Crystal record: GaB2AlN3As (Pm)

This crystal was derived from Ga3AlN3As (Pm; itself made from GaN by substitution) by replacing 66.7% of the Ga by B in an ordered pattern.

How was it computed?
r2SCAN: meta-GGA DFT (our DFT code), gave the structure
HSE06: hybrid DFT (our DFT code), relaxed for itself
PBEsol: plane-wave DFT (our DFT code), relaxed for itself

Computing times, on virtual CPUs of a shared AMD EPYC server
Method | k-points | One run
r2SCAN (our DFT code) | 7×12×7 | 90 s on 1 CPU
PBEsol (our DFT code) | 7×12×7 | 61 s on 1 CPU
SCAN (VASP) | 7×12×7 | not given
HSE06 (our DFT code) | 7×11×7 | 87 s on 4 CPUs
One run is the wall time to compute the 8-atom cell from scratch, at fixed geometry with those k-points, plus any analysis of its bands, orbitals and charges, which differs between methods.

A machine-learned potential finds that this structure, once disturbed, distorts and gains at least 127 meV per atom.

Where are the atoms?
The crystal is monoclinic (Pm). Its primitive cell in POSCAR format:
GaB2AlN3As
1.0
4.8725 0 -0.0002
0 3.0929 0
0.004 0 5.4929
N Al B Ga As
3 1 2 1 1
Direct
0.8538 0.5 0.3976
0.9041 0 0.7867
0.3522 0.5 0.6409
0.5147 0 0.7739
0.5224 0.5 0.3965
0.0168 0.5 0.6426
0.933 0 0.1707
0.403 0 0.191

What does the calculation predict?
Property | r2SCAN | HSE06 | PBEsol
Band gap (eV) | 0.32 | 0.90 | 0.00
Formation energy (eV/atom) | −0.455 | −0.389 | −0.434
Volume per atom (Å³) | 10.35 | 10.27 | 10.30
Harmonic-mean electron mass (m_e) | 0.279 | 0.288 | n/a
Harmonic-mean hole mass (m_e) | 0.39 | 0.38 | n/a

In r2SCAN the valence edge is mainly As p, N p and B p; the conduction edge is mainly Ga s and N s. Local-orbital LDA in the program CP2K disagrees on the formation energy, giving −0.642 eV/atom. The machine-learned potential MACE-MPA-0 has no result, as it relaxes the crystal to another structure.

What is known of its stability?
At 0 K, r2SCAN finds it unstable, with imaginary vibration at the zone centre (down to 349i cm⁻¹).